Computed properties of Na3GaI4 (I4/mmm)

The starting structure is a calculated one from the Alexandria database (agm006039051).

Structure relaxed by r2SCAN in our DFT code. Also run on that structure: the hybrid HSE06 (VASP). Relaxed separately: PBEsol (our DFT code) and the machine-learned potential PET-OMat-S.

Computing times, on virtual CPUs of a shared AMD EPYC server
Method | k-points | One run
r2SCAN (our DFT code) | 5×5×5 | 41 s on 1 CPU
PBEsol (our DFT code) | 5×5×5 | 23 s on 1 CPU
r2SCAN (our DFT code, second run) | 5×5×5 | 53 s on 2 CPUs
HSE06 (VASP) | 3×3×3 | not given
HSE03 (VASP) | 3×3×3 | not given
PET-OMat-S | n/a | under 1 s on 1 CPU
One run is the wall time to compute the 8-atom cell from scratch, at fixed geometry with those k-points, plus any analysis of its bands, orbitals and charges, which differs between methods.

Spin-orbit coupling is left out of the properties listed below, though the crystal holds I. The formation energy's elemental references include the I2 molecule.

Property | r2SCAN | HSE06 | PBEsol | PET-OMat-S
Band gap (eV) | 2.37 | 2.69 | 1.88 | n/a
Formation energy (eV/atom) | −1.301 | n/a | −1.174 | −1.145
Volume per atom (Å³) | 34.37 | n/a | 33.00 | 35.52
Mean static permittivity | 16.0 | n/a | 12.8 | n/a
Bulk modulus (GPa) | n/a | n/a | 18 | 16
Harmonic-mean electron mass (m_e) | 0.304 | n/a | 0.278 | n/a
Harmonic-mean hole mass (m_e) | 0.34 | n/a | 0.31 | n/a
Long-wavelength refractive index | 2.07 | n/a | 2.20 | n/a

In r2SCAN the gap is direct; the valence edge is mainly I p and Ga s; the conduction edge is mainly Ga p. HLE16 in the program VASP disagrees on the harmonic-mean electron mass, giving 0.446 m_e.

At 0 K, r2SCAN finds no imaginary vibration at the zone centre.

The crystal is tetragonal (I4/mmm). Its primitive cell in fractional coordinates:
a, b, c = 7.969, 7.969, 7.969 Å; α, β, γ = 131.88°, 131.88°, 70.43°
Na 0 0 0
Na 0.75 0.25 0.5
Na 0.25 0.75 0.5
Ga 0.5 0.5 0
I 0.5 0 0.5
I 0 0.5 0.5
I 0.246 0.246 0
I 0.754 0.754 0

Na has 6 I at 3.20 to 3.26 Å; Ga has 6 I at 3.25 to 3.31 Å.